Relaxed structures: ScHfMo4

In ScHfMo4, one Mo atom in 16 was replaced by Nb, Ta or W. All runs used one cell of 24 atoms, in which the atoms and the lattice relaxed.

ScHfMo4 (F-43m), relaxed in BEEF-vdW (VASP):
{"group": "F-43m", "cell": {"a": 7.587}, "sites": [["Hf", "4d", 0.25, 0.25, 0.75], ["Mo", "16e", 0.1252, 0.1252, 0.3749], ["Sc", "4a", 0, 0, 0]]}

ScHfMo4 (F-43m), relaxed in r2SCAN+SOC (our DFT code):
{"group": "F-43m", "cell": {"a": 7.555}, "sites": [["Hf", "4d", 0.25, 0.25, 0.75], ["Mo", "16e", 0.1252, 0.1252, 0.3748], ["Sc", "4a", 0, 0, 0]]}

ScHfMo4 (F-43m), relaxed in HSE06 (our DFT code):
{"group": "F-43m", "cell": {"a": 7.534}, "sites": [["Hf", "4d", 0.25, 0.25, 0.75], ["Mo", "16e", 0.1252, 0.1252, 0.3748], ["Sc", "4a", 0, 0, 0]]}

Nb substituting for Mo in ScHfMo4 (F-43m), 1 in 16, relaxed in r2SCAN (our DFT code):
{"group": "R3m", "cell": {"a": 10.69, "c": 13.163}, "sites": [["Hf", "3a", 0, 0, 0.7507], ["Hf", "9b", 0.0016, 0.5008, 0.7502], ["Mo", "9b", 0.0837, 0.1675, 0.5435], ["Mo", "9b", 0.1667, 0.3333, 0.7081], ["Mo", "9b", 0.1669, 0.0835, 0.2065], ["Mo", "18c", 0.0838, 0.4168, 0.5417], ["Nb", "3a", 0, 0, 0.3747], ["Sc", "3a", 0, 0, 0.9993], ["Sc", "9b", 0.1672, 0.3345, 0.3333]]}

Nb substituting for Mo in ScHfMo4 (F-43m), 1 in 16, relaxed in PBEsol (our DFT code):
{"group": "R3m", "cell": {"a": 10.609, "c": 13.056}, "sites": [["Hf", "3a", 0, 0, 0.7507], ["Hf", "9b", 0.0016, 0.5008, 0.7501], ["Mo", "9b", 0, 0.5, 0.3748], ["Mo", "9b", 0.0836, 0.1673, 0.5434], ["Mo", "9b", 0.1669, 0.0835, 0.2066], ["Mo", "18c", 0.0837, 0.4168, 0.5417], ["Nb", "3a", 0, 0, 0.3747], ["Sc", "3a", 0, 0, 0.9993], ["Sc", "9b", 0.1673, 0.3345, 0.3334]]}

Nb substituting for Mo in ScHfMo4 (F-43m), 1 in 16, relaxed in BEEF-vdW (VASP):
{"group": "R3m", "cell": {"a": 10.734, "c": 13.212}, "sites": [["Hf", "3a", 0, 0, 0.7507], ["Hf", "9b", 0.0015, 0.5007, 0.7501], ["Mo", "9b", 0, 0.5, 0.3748], ["Mo", "9b", 0.0836, 0.1673, 0.5434], ["Mo", "9b", 0.1669, 0.0834, 0.2066], ["Mo", "18c", 0.0837, 0.4168, 0.5417], ["Nb", "3a", 0, 0, 0.3748], ["Sc", "3a", 0, 0, 0.9993], ["Sc", "9b", 0.1672, 0.3344, 0.3334]]}

Nb substituting for Mo in ScHfMo4 (F-43m), 1 in 16, relaxed in r2SCAN+SOC (our DFT code):
{"group": "R3m", "cell": {"a": 10.689, "c": 13.162}, "sites": [["Hf", "3a", 0, 0, 0.7507], ["Hf", "9b", 0.0016, 0.5008, 0.7502], ["Mo", "9b", 0.0837, 0.1675, 0.5435], ["Mo", "9b", 0.1667, 0.3334, 0.7081], ["Mo", "9b", 0.1669, 0.0834, 0.2065], ["Mo", "18c", 0.0838, 0.4168, 0.5417], ["Nb", "3a", 0, 0, 0.3747], ["Sc", "3a", 0, 0, 0.9993], ["Sc", "9b", 0.1672, 0.3344, 0.3333]]}

Nb substituting for Mo in ScHfMo4 (F-43m), 1 in 16, relaxed in HSE06 (our DFT code):
{"group": "R3m", "cell": {"a": 10.655, "c": 13.133}, "sites": [["Hf", "3a", 0, 0, 0.7507], ["Hf", "9b", 0.0015, 0.5008, 0.7502], ["Mo", "9b", 0.0838, 0.1675, 0.5436], ["Mo", "9b", 0.1667, 0.3334, 0.7081], ["Mo", "9b", 0.1669, 0.0834, 0.2063], ["Mo", "18c", 0.0839, 0.4168, 0.5418], ["Nb", "3a", 0, 0, 0.3745], ["Sc", "3a", 0, 0, 0.9994], ["Sc", "9b", 0.1672, 0.3345, 0.3333]]}

Ta substituting for Mo in ScHfMo4 (F-43m), 1 in 16, relaxed in r2SCAN (our DFT code):
{"group": "R3m", "cell": {"a": 10.684, "c": 13.181}, "sites": [["Hf", "3a", 0, 0, 0.751], ["Hf", "9b", 0.0006, 0.5003, 0.7501], ["Mo", "9b", 0, 0.5, 0.3747], ["Mo", "9b", 0.0837, 0.1675, 0.5436], ["Mo", "9b", 0.1669, 0.0834, 0.2064], ["Mo", "18c", 0.0838, 0.4168, 0.5417], ["Sc", "3a", 0, 0, 0.9992], ["Sc", "9b", 0.1669, 0.3337, 0.3334], ["Ta", "3a", 0, 0, 0.3749]]}

Ta substituting for Mo in ScHfMo4 (F-43m), 1 in 16, relaxed in PBEsol (our DFT code):
{"group": "R3m", "cell": {"a": 10.603, "c": 13.075}, "sites": [["Hf", "3a", 0, 0, 0.751], ["Hf", "9b", 0.0007, 0.5004, 0.75], ["Mo", "9b", 0, 0.5, 0.3748], ["Mo", "9b", 0.0837, 0.1674, 0.5436], ["Mo", "9b", 0.1669, 0.0835, 0.2065], ["Mo", "18c", 0.0837, 0.4168, 0.5417], ["Sc", "3a", 0, 0, 0.9992], ["Sc", "9b", 0.167, 0.3339, 0.3334], ["Ta", "3a", 0, 0, 0.3749]]}

Ta substituting for Mo in ScHfMo4 (F-43m), 1 in 16, relaxed in BEEF-vdW (VASP):
{"group": "R3m", "cell": {"a": 10.728, "c": 13.236}, "sites": [["Hf", "3a", 0, 0, 0.751], ["Hf", "9b", 0.0005, 0.5003, 0.75], ["Mo", "9b", 0, 0.5, 0.3748], ["Mo", "9b", 0.0837, 0.1673, 0.5436], ["Mo", "9b", 0.1669, 0.0834, 0.2065], ["Mo", "18c", 0.0837, 0.4168, 0.5417], ["Sc", "3a", 0, 0, 0.9991], ["Sc", "9b", 0.1669, 0.3337, 0.3334], ["Ta", "3a", 0, 0, 0.3749]]}

Ta substituting for Mo in ScHfMo4 (F-43m), 1 in 16, relaxed in r2SCAN+SOC (our DFT code):
{"group": "R3m", "cell": {"a": 10.681, "c": 13.181}, "sites": [["Hf", "3a", 0, 0, 0.751], ["Hf", "9b", 0.0005, 0.5003, 0.7501], ["Mo", "9b", 0, 0.5, 0.3747], ["Mo", "9b", 0.0837, 0.1675, 0.5436], ["Mo", "9b", 0.1668, 0.0834, 0.2065], ["Mo", "18c", 0.0838, 0.4168, 0.5417], ["Sc", "3a", 0, 0, 0.9992], ["Sc", "9b", 0.1668, 0.3336, 0.3334], ["Ta", "3a", 0, 0, 0.3749]]}

Ta substituting for Mo in ScHfMo4 (F-43m), 1 in 16, relaxed in HSE06 (our DFT code):
{"group": "R3m", "cell": {"a": 10.649, "c": 13.158}, "sites": [["Hf", "3a", 0, 0, 0.751], ["Hf", "9b", 0.0007, 0.5003, 0.7502], ["Mo", "9b", 0, 0.5, 0.3746], ["Mo", "9b", 0.0838, 0.1676, 0.5439], ["Mo", "9b", 0.1669, 0.0835, 0.2062], ["Mo", "18c", 0.0839, 0.4169, 0.5417], ["Sc", "3a", 0, 0, 0.9993], ["Sc", "9b", 0.1669, 0.3338, 0.3333], ["Ta", "3a", 0, 0, 0.3748]]}

W substituting for Mo in ScHfMo4 (F-43m), 1 in 16, relaxed in r2SCAN (our DFT code):
{"group": "R3m", "cell": {"a": 10.681, "c": 13.112}, "sites": [["Hf", "3a", 0, 0, 0.7504], ["Hf", "9b", 0.1673, 0.3346, 0.0832], ["Mo", "9b", 0, 0.5, 0.3748], ["Mo", "9b", 0.0836, 0.1672, 0.542], ["Mo", "9b", 0.1665, 0.0833, 0.2082], ["Mo", "18c", 0.0836, 0.4167, 0.5417], ["Sc", "3a", 0, 0, 0.9998], ["Sc", "9b", 0.0008, 0.5004, 0.0001], ["W", "3a", 0, 0, 0.375]]}

W substituting for Mo in ScHfMo4 (F-43m), 1 in 16, relaxed in PBEsol (our DFT code):
{"group": "R3m", "cell": {"a": 10.599, "c": 13.012}, "sites": [["Hf", "3a", 0, 0, 0.7504], ["Hf", "9b", 0.1672, 0.3344, 0.0832], ["Mo", "9b", 0, 0.5, 0.3748], ["Mo", "9b", 0.0836, 0.1671, 0.5421], ["Mo", "9b", 0.1666, 0.0833, 0.208], ["Mo", "18c", 0.0836, 0.4167, 0.5417], ["Sc", "3a", 0, 0, 0.9998], ["Sc", "9b", 0.0007, 0.5003, 0.0001], ["W", "3a", 0, 0, 0.375]]}

W substituting for Mo in ScHfMo4 (F-43m), 1 in 16, relaxed in BEEF-vdW (VASP):
{"group": "R3m", "cell": {"a": 10.724, "c": 13.168}, "sites": [["Hf", "3a", 0, 0, 0.7504], ["Hf", "9b", 0.1673, 0.3346, 0.0832], ["Mo", "9b", 0, 0.5, 0.3748], ["Mo", "9b", 0.0836, 0.1671, 0.542], ["Mo", "9b", 0.1666, 0.0833, 0.2081], ["Mo", "18c", 0.0835, 0.4167, 0.5417], ["Sc", "3a", 0, 0, 0.9998], ["Sc", "9b", 0.0009, 0.5004, 0.0001], ["W", "3a", 0, 0, 0.375]]}

W substituting for Mo in ScHfMo4 (F-43m), 1 in 16, relaxed in r2SCAN+SOC (our DFT code):
{"group": "R3m", "cell": {"a": 10.679, "c": 13.111}, "sites": [["Hf", "3a", 0, 0, 0.7504], ["Hf", "9b", 0.1673, 0.3346, 0.0832], ["Mo", "9b", 0, 0.5, 0.3748], ["Mo", "9b", 0.0836, 0.1672, 0.542], ["Mo", "9b", 0.1665, 0.0833, 0.2081], ["Mo", "18c", 0.0836, 0.4167, 0.5417], ["Sc", "3a", 0, 0, 0.9998], ["Sc", "9b", 0.0008, 0.5004, 0.0001], ["W", "3a", 0, 0, 0.375]]}

W substituting for Mo in ScHfMo4 (F-43m), 1 in 16, relaxed in HSE06 (our DFT code):
{"group": "R3m", "cell": {"a": 10.649, "c": 13.08}, "sites": [["Hf", "3a", 0, 0, 0.7505], ["Hf", "9b", 0.1673, 0.3346, 0.0831], ["Mo", "9b", 0.0001, 0.5, 0.3747], ["Mo", "9b", 0.0837, 0.1673, 0.5422], ["Mo", "9b", 0.1665, 0.0833, 0.208], ["Mo", "18c", 0.0836, 0.4167, 0.5417], ["Sc", "3a", 0, 0, 0.9997], ["Sc", "9b", 0.0008, 0.5004, 0.0001], ["W", "3a", 0, 0, 0.375]]}
